Tetragonal FePtCu2 from first principles

The starting structure is a calculated one from the Alexandria database (agm003177219).

We optimised the atoms and lattice with plane-wave PBEsol in our DFT code, keeping the symmetry. We then ran the hybrid HSE06 (our DFT code) and r2SCAN (VASP) on the result. For comparison we relaxed it with the machine-learned potential MACE-MPA-0.

Computing times, on virtual CPUs of a shared AMD EPYC server
Method | k-points | One run
PBEsol (our DFT code) | 14×14×6 | 62 s on 1 CPU
r2SCAN (VASP) | 14×14×6 | not given
v2-sregTM (VASP) | 14×14×6 | not given
HSE06 (our DFT code) | 13×13×6 | 63 s on 12 CPUs
MACE-MPA-0 | n/a | under 1 s on 1 CPU
PBEsol+DMFT (w2dynamics) | 14×14×6 | not given
One run is the wall time to compute the 4-atom cell from scratch, at fixed geometry with those k-points, plus any analysis of its bands, orbitals and charges, which differs between methods. DMFT's k-points and times are for primitive cells, which can have fewer atoms, and one run covers its bands and all the iterations of its loop.

HSE06 tends to make a metal's bands too wide and its moments too large, so a GGA is often nearer to measurement. The density of states is a broadened average over interpolated bands, and can be 20% or more from the value at the Fermi level itself. Bulk FePtCu2 was computed with parallel spins. At its relaxed geometry under PBEsol, the lower of two antiparallel starts ends within 15 meV per magnetic atom, so the true order is left open.

data_FePtCu2
_symmetry_space_group_name_H-M 'P4mm'
_symmetry_Int_Tables_number 99
_cell_length_a 2.675
_cell_length_b 2.675
_cell_length_c 6.931
_cell_angle_alpha 90
_cell_angle_beta 90
_cell_angle_gamma 90
loop_
_atom_site_label
_atom_site_fract_x
_atom_site_fract_y
_atom_site_fract_z
Fe1 0 0 0.0008
Cu1 0 0 0.4741
Cu2 0.5 0.5 0.2412
Pt1 0.5 0.5 0.7406

Property | PBEsol | HSE06 | MACE-MPA-0 | r2SCAN
Formation energy (eV/atom) | −0.031 | n/a | −0.062 | n/a
Spin moment per atom (μB) | 0.74 | 0.85 | n/a | 0.81
Volume per atom (Å³) | 12.40 | n/a | 13.16 | n/a
Bulk modulus (GPa) | 193 | n/a | 164 | n/a
Density of states at E_F (states/eV per atom) | 0.61 | 0.33 | n/a | 0.48
Shear modulus (GPa) | 79 | n/a | 68 | n/a

It has no band gap in PBEsol. It has none in HSE06 either. The force field EAM disagrees on the shear modulus, giving 42 GPa. Dynamical mean-field theory (PBEsol+DMFT in w2dynamics; U = 6.6 eV and J = 0.82 eV on Fe d) describes the paramagnet at 600 K. Such results depend on U and J. The paramagnet is a bad metal, in which d electrons of Fe scatter too strongly to form quasiparticles, so it has no mass enhancement. It has unscreened d moments of up to 2.4 μB.

At 0 K, PBEsol finds no imaginary vibration at the zone centre.